Relaxed structures: MgZnIn

The outermost plane of In on both faces of a (11-20) film of MgZnIn was replaced by Al, Sn or Tl. The film has 12 atoms in its cell. They relaxed, at the in-plane lattice that an earlier step gave it.

A (11-20) film of MgZnIn, about 9 Å thick, relaxed in PBEsol:
12
Lattice="3.3011 0 0 0 7.9744 0 0 0 19.9377" pbc="T T F"
In 1.651 6.639 6.065
Zn 1.651 1.435 6.425
Mg 0 3.88 6.52
Zn 1.651 5.368 8.583
Mg 0 7.94 8.602
In 1.651 2.649 8.952
In 1.651 6.636 10.986
Mg 0 3.953 11.336
Zn 1.651 1.38 11.355
Mg 0 7.867 13.418
Zn 1.651 5.422 13.513
In 1.651 2.652 13.872

A (11-20) film of MgZnIn, about 9 Å thick, with Al for the outermost In, relaxed in PBEsol:
12
Lattice="3.3011 0 0 0 7.9744 0 0 0 20.8087" pbc="T T F"
Zn 1.651 1.284 6.874
Al 1.651 6.644 6.88
Mg 0 4.031 6.974
Zn 1.651 5.382 9.137
Mg 0 7.915 9.146
In 1.651 2.654 9.27
In 1.651 6.641 11.538
Zn 1.651 1.395 11.672
Mg 0 3.928 11.663
Mg 0 0.044 13.835
Al 1.651 2.657 13.928
Zn 1.651 5.271 13.935

A (11-20) film of MgZnIn, about 9 Å thick, with Sn for the outermost In, relaxed in PBEsol:
12
Lattice="3.3011 0 0 0 7.9744 0 0 0 20.8087" pbc="T T F"
Sn 1.651 6.634 6.517
Zn 1.651 1.441 6.908
Mg 0 3.86 6.974
Zn 1.651 5.376 8.993
Mg 0 7.936 8.991
In 1.651 2.664 9.445
In 1.651 6.651 11.364
Zn 1.651 1.388 11.816
Mg 0 3.949 11.818
Mg 0 7.848 13.835
Zn 1.651 5.428 13.9
Sn 1.651 2.647 14.292

A (11-20) film of MgZnIn, about 9 Å thick, with Tl for the outermost In, relaxed in PBEsol:
12
Lattice="3.3011 0 0 0 7.9744 0 0 0 20.8087" pbc="T T F"
Tl 1.651 6.652 6.219
Zn 1.651 1.453 6.958
Mg 0 3.839 7.046
Zn 1.651 5.386 8.902
Mg 0 7.923 8.93
In 1.651 2.656 9.502
In 1.651 6.644 11.307
Zn 1.651 1.399 11.907
Mg 0 3.936 11.878
Mg 0 7.826 13.763
Zn 1.651 5.441 13.851
Tl 1.651 2.665 14.59
